Relaxed structures: NaSr2LaTi4O12

One point defect at a time was put into NaSr2LaTi4O12: Ti vacancy; Na-on-Ti antisite; Ti-on-Sr antisite (20-fold site). The perfect cell has 40 atoms. Its lattice was held, and the atoms relaxed.

NaSr2LaTi4O12 (P-42m), relaxed in PBE:
{"group": "P-42m", "cell": {"a": 5.515, "c": 7.883}, "sites": [["La", "1a", 0, 0, 0], ["Na", "1d", 0.5, 0.5, 0], ["O", "2e", 0, 0.5, 0], ["O", "2f", 0, 0.5, 0.5], ["O", "4n", 0.2102, 0.2102, 0.2444], ["O", "4n", 0.2793, 0.2793, 0.7506], ["Sr", "1b", 0.5, 0.5, 0.5], ["Sr", "1c", 0, 0, 0.5], ["Ti", "4m", 0, 0.5, 0.2476]]}

A neutral Ti vacancy in NaSr2LaTi4O12 (P-42m), 40-atom cell, spin-polarized, relaxed in PBE:
39
Lattice="-5.5154 5.5154 0 -5.5154 -5.5154 0 5.5154 0 7.8826" pbc="T T T"
Na -2.778 -2.741 0.016
O -2.758 0 0.009
Na -2.737 2.741 0.016
La -5.498 -5.256 0.094
La -5.532 -0.26 0.094
O -5.515 2.758 0.059
O -3.984 -4.1 1.865
O -7.047 -1.415 1.865
Ti -8.273 0 1.95
Ti -2.758 0 1.946
Ti -5.515 2.758 1.91
O -1.499 -1.505 1.989
O -4.25 -1.153 1.965
O -6.729 1.215 1.957
O -1.266 1.153 1.965
O -4.016 1.505 1.989
O -4.302 4.301 1.957
Sr -2.923 -2.749 3.804
Sr -2.593 2.749 3.804
Sr -5.528 -0.095 3.912
Sr 0.013 0.095 3.912
O -5.515 2.758 3.918
O -2.758 0 3.97
O 2.758 0 3.96
O 0 2.758 4.132
Ti 0 -2.758 5.807
O -1.567 -3.945 5.913
O 1.567 -1.57 5.913
O -1.136 -1.135 5.923
Ti -2.758 0 5.902
Ti 2.758 0 5.944
O -4.38 1.135 5.923
O -3.927 -1.568 5.955
O 1.148 1.12 6.027
O -1.589 1.568 5.955
Ti 0 2.758 5.968
O -1.149 4.395 6.027
O 0 -2.758 7.758
O -2.758 0 7.857

A neutral Na-on-Ti antisite in NaSr2LaTi4O12 (P-42m), 40-atom cell, spin-polarized, relaxed in PBE:
40
Lattice="-5.5154 5.5154 0 -5.5154 -5.5154 0 5.5154 0 7.8826" pbc="T T T"
La -5.476 -5.412 0.033
Na -2.767 -2.734 0
La -5.555 -0.103 0.033
Na -2.749 2.734 0
O -5.515 2.758 0.058
O -3.78 -3.983 1.845
O -7.251 -1.532 1.845
O -4.373 -0.946 1.934
Ti -2.758 0 1.945
O -1.143 0.946 1.934
O -6.602 1.106 1.942
Ti -5.515 2.758 1.949
O -4.429 4.41 1.942
Na -5.515 -2.758 1.984
O -1.623 -1.637 1.968
Ti -8.273 0 1.989
O -3.892 1.637 1.968
Sr -2.816 -2.758 3.922
O 2.758 0 3.944
O -5.515 2.758 3.895
Sr -2.699 2.758 3.922
Sr -5.529 -0.037 3.958
O -2.758 0 3.961
Sr 0.014 0.037 3.958
O 0 2.758 4.142
O -1.556 -3.975 5.856
Ti 0 -2.758 5.885
O 1.556 -1.541 5.856
O -1.169 -1.155 5.893
Ti -2.758 0 5.891
O -4.347 1.155 5.893
O -3.95 -1.542 6
Ti 2.758 0 5.965
O 1.164 1.142 6.023
O -1.566 1.542 6
Ti 0 2.758 5.967
O -1.164 4.374 6.023
O 0 -2.758 7.716
O -2.758 0 7.855
O 2.758 0 7.871

A neutral Ti-on-Sr antisite (20-fold site) in NaSr2LaTi4O12 (P-42m), 40-atom cell, spin-polarized, relaxed in PBE:
{"group": "I-4m2", "cell": {"a": 7.8, "c": 15.765}, "sites": [["La", "2a", 0, 0, 0], ["La", "2b", 0, 0, 0.5], ["Na", "4f", 0, 0.5, 0.5021], ["O", "8g", 0.2354, 0.2354, 0], ["O", "8h", 0.2266, 0.2734, 0.25], ["O", "8i", 0, 0.193, 0.1231], ["O", "8i", 0, 0.2061, 0.6197], ["O", "8i", 0, 0.2837, 0.382], ["O", "8i", 0, 0.318, 0.8382], ["Sr", "2c", 0, 0.5, 0.25], ["Sr", "4e", 0, 0, 0.2506], ["Ti", "2d", 0, 0.5, 0.75], ["Ti", "16j", 0.246, 0.2516, 0.3732]]}
